Relaxed structures: Cs2SnCl6

Films of Cs2SnCl6 with (111) faces were cut to different thicknesses. Each has the bulk's composition, and bare surfaces. The in-plane lattice was held at the bulk's, and all atoms relaxed.

The (111) surface of Cs2SnCl6 (Fm-3m), 6.0 Å film, relaxed in r2SCAN (VASP):
9
Lattice="7.3946 0 0 -3.6973 6.4039 0 0 0 15.9812" pbc="T T F"
Cs 0 0 6.598
Cl -1.743 3.263 6.581
Cl 1.743 3.263 6.581
Cl 0 6.281 6.581
Sn 0 4.269 7.991
Cs 3.697 2.135 9.383
Cl 0 2.257 9.401
Cl -1.742 5.275 9.401
Cl 1.742 5.275 9.401

The (111) surface of Cs2SnCl6 (Fm-3m), 11.9 Å film, relaxed in r2SCAN (VASP):
18
Lattice="7.3946 0 0 -3.6973 6.4039 0 0 0 21.9437" pbc="T T F"
Cl -1.75 3.259 6.524
Cl 1.75 3.259 6.524
Cl 0 6.29 6.524
Cs 0 0 6.563
Sn 0 4.269 7.903
Cl 0 2.273 9.351
Cl -1.729 5.267 9.351
Cl 1.729 5.267 9.351
Cs 3.697 2.135 9.47
Cs 0 4.269 12.473
Cl 1.969 1.137 12.593
Cl 5.426 1.137 12.593
Cl 3.697 4.131 12.593
Sn 3.697 2.135 14.041
Cs 0 0 15.381
Cl 3.697 0.114 15.419
Cl 1.947 3.145 15.419
Cl 5.447 3.145 15.419

The (111) surface of Cs2SnCl6 (Fm-3m), 17.9 Å film, relaxed in r2SCAN (VASP):
27
Lattice="7.3946 0 0 -3.6973 6.4039 0 0 0 27.9061" pbc="T T F"
Cs 0 0 6.519
Cl -1.75 3.259 6.48
Cl 1.75 3.259 6.48
Cl 0 6.289 6.48
Sn 0 4.269 7.859
Cl 0 2.273 9.306
Cl -1.729 5.267 9.306
Cl 1.729 5.267 9.306
Cs 3.697 2.135 9.422
Cs 0 4.269 12.428
Cl 1.962 1.133 12.536
Cl 5.433 1.133 12.536
Cl 3.697 4.139 12.536
Sn 3.697 2.135 13.953
Cl 3.697 0.13 15.37
Cl 1.962 3.137 15.37
Cl 5.433 3.137 15.37
Cs 0 0 15.478
Cs 3.697 2.135 18.484
Cl 0 1.996 18.6
Cl -1.969 5.406 18.6
Cl 1.969 5.406 18.6
Sn 0 0 20.047
Cl 1.75 1.01 21.426
Cl 5.645 1.01 21.426
Cs 0 4.269 21.387
Cl 3.697 4.384 21.426
